Nb5C2Ge2Sn (R3m)

This crystal was derived from Si5C2Ge2Sn (R3m; itself made from SiC by substitution) by replacing Si by Nb.

VASP relaxed the cell in r2SCAN, with PBE PAW potentials (C, Ge_d, Nb_sv, Sn_d), a 520 eV cutoff, Gaussian smearing of 0.1 eV. A copy was also relaxed with PBEsol (VASP) and the machine-learned potential PET-MAD-S 1.6.

Computing times, on virtual CPUs of a shared Intel Xeon server
Method | k-points | One run
r2SCAN (VASP) | 9×9×9 | 4 min on 12 CPUs
PBEsol (VASP) | 9×9×9 | 3.8 min on 6 CPUs
rSCAN (VASP) | 9×9×9 | 43 min on 8 CPUs
PET-MAD-S 1.6 | n/a | under 1 s on 1 CPU
One run is the wall time to compute the 10-atom cell from scratch, at fixed geometry with those k-points, plus any analysis of its bands, orbitals and charges, which differs between methods.

The cell's proportions changed by 51% as it relaxed. A machine-learned potential finds that this structure, once disturbed, distorts and gains at least 218 meV per atom. The formation energy's elemental references include diamond-cubic C. The density of states is a broadened average over interpolated bands, and can be 20% or more from the value at the Fermi level itself.

The crystal is trigonal (R3m). Its primitive cell in extended XYZ format, in Å:
10
Lattice="-3.1824 0 0 1.5912 -2.756 0 1.5912 0.9187 20.5443" pbc="T T T"
C 0 0 7.865
C 0 0 0.187
Nb 0 0 5.852
Nb -1.591 -0.919 1.046
Nb 1.591 -0.919 13.506
Nb 0 -1.837 8.715
Nb 0 -1.837 18.733
Ge -1.591 -0.919 3.708
Ge 0 -1.837 11.394
Sn 1.591 -0.919 16.308

Property | Method and value
Formation energy (eV/atom) | r2SCAN gives 0.199, PBEsol gives 0.223, PET-MAD-S 1.6 gives 0.189
Volume per atom (Å³) | r2SCAN gives 18.02, PBEsol gives 17.44, PET-MAD-S 1.6 gives 17.92
Density of states at E_F (states/eV per atom) | r2SCAN gives 0.72, PBEsol gives 0.74

It has no band gap in r2SCAN, and the states at the Fermi level are mainly Nb d.

At 0 K, PET-MAD-S 1.6 finds it unstable, with imaginary vibration at the zone centre (down to 53i cm⁻¹). In r2SCAN it is unstable against its elements.